Relaxed structures: SnGeBi4Te8

Sheets with different numbers of (001) layers were taken from layered SnGeBi4Te8, stacked as in the bulk. Indices refer to the conventional cell of the ordered crystal (P2/m). On the hexagonal axes of the simpler crystal in which Ge and Sn aren't told apart, (001) is of the type {0001}. Each sheet stands free in vacuum, and its atoms and in-plane lattice relaxed.

SnGeBi4Te8 (P2/m), relaxed in rVV10:
{"group": "P2/m", "cell": {"a": 7.763, "b": 4.471, "c": 14.253, "beta": 100.42}, "sites": [["Bi", "2m", 0.4275, 0, 0.2786], ["Bi", "2n", 0.077, 0.5, 0.7243], ["Ge", "1e", 0.5, 0.5, 0], ["Sn", "1a", 0, 0, 0], ["Te", "2m", 0.1299, 0, 0.3995], ["Te", "2m", 0.3015, 0, 0.8748], ["Te", "2n", 0.2199, 0.5, 0.1297], ["Te", "2n", 0.3626, 0.5, 0.5972]]}

A sheet of SnGeBi4Te8 (P2/m), 1 layer, relaxed in r2SCAN+rVV10:
14
Lattice="4.3594 0 0 0 7.5663 0 0 0 24.2922" pbc="T T F"
Te 2.18 3.818 6.577
Te 0 7.542 6.618
Bi 0 2.539 8.287
Bi 2.18 6.295 8.332
Te 2.18 1.339 10.365
Te 0 4.967 10.426
Sn 0 0 12.146
Ge 2.18 3.783 12.146
Te 0 2.599 13.866
Te 2.18 6.228 13.928
Bi 2.18 1.271 15.96
Bi 0 5.027 16.006
Te 0 0.025 17.674
Te 2.18 3.748 17.715

A sheet of SnGeBi4Te8 (P2/m), 1 layer, relaxed in rVV10:
14
Lattice="4.4417 0 0 0 7.706 0 0 0 24.2922" pbc="T T F"
Te 2.221 3.887 6.471
Te 0 7.678 6.512
Bi 0 2.582 8.203
Bi 2.221 6.41 8.253
Te 2.221 1.36 10.317
Te 0 5.059 10.379
Sn 0 0 12.146
Ge 2.221 3.853 12.146
Te 0 2.647 13.914
Te 2.221 6.346 13.975
Bi 2.221 1.296 16.039
Bi 0 5.124 16.09
Te 0 0.028 17.78
Te 2.221 3.819 17.821

A sheet of SnGeBi4Te8 (P2/m), 2 layers, relaxed in r2SCAN+rVV10:
28
Lattice="4.3671 0 0 0 7.5798 0 0 0 38.3225" pbc="T T F"
Te 2.184 3.83 6.569
Te 0 7.56 6.61
Bi 0 2.555 8.273
Bi 2.184 6.32 8.321
Te 2.184 1.342 10.346
Te 0 4.98 10.413
Sn 0 0.018 12.12
Ge 2.184 3.814 12.127
Te 0 2.607 13.843
Te 2.184 6.24 13.9
Bi 2.184 1.287 15.926
Bi 0 5.049 15.968
Te 0 0.027 17.641
Te 2.184 3.764 17.687
Te 2.184 6.318 20.635
Te 0 2.476 20.681
Bi 2.184 1.216 22.397
Bi 0 5.034 22.355
Te 2.184 3.843 24.423
Te 0 7.476 24.48
Sn 0 2.485 26.203
Ge 2.184 6.269 26.195
Te 0 5.103 27.91
Te 2.184 1.161 27.977
Bi 2.184 3.763 30.001
Bi 0 7.528 30.05
Te 0 2.523 31.712
Te 2.184 6.253 31.754

A sheet of SnGeBi4Te8 (P2/m), 2 layers, relaxed in rVV10:
28
Lattice="4.4559 0 0 0 7.7327 0 0 0 38.3225" pbc="T T F"
Te 2.228 3.907 6.469
Te 0 7.71 6.511
Bi 0 2.605 8.193
Bi 2.228 6.447 8.243
Te 2.228 1.366 10.3
Te 0 5.079 10.367
Sn 0 0.021 12.119
Ge 2.228 3.892 12.122
Te 0 2.655 13.891
Te 2.228 6.368 13.946
Bi 2.228 1.314 16.002
Bi 0 5.154 16.043
Te 0 0.025 17.748
Te 2.228 3.843 17.792
Te 2.228 6.443 20.531
Te 0 2.528 20.575
Bi 2.228 1.24 22.321
Bi 0 5.132 22.279
Te 2.228 3.919 24.377
Te 0 7.631 24.431
Sn 0 2.532 26.204
Ge 2.228 6.394 26.201
Te 2.228 1.187 28.023
Te 0 5.207 27.956
Bi 2.228 3.839 30.08
Bi 0 7.681 30.129
Te 0 2.576 31.812
Te 2.228 6.379 31.853
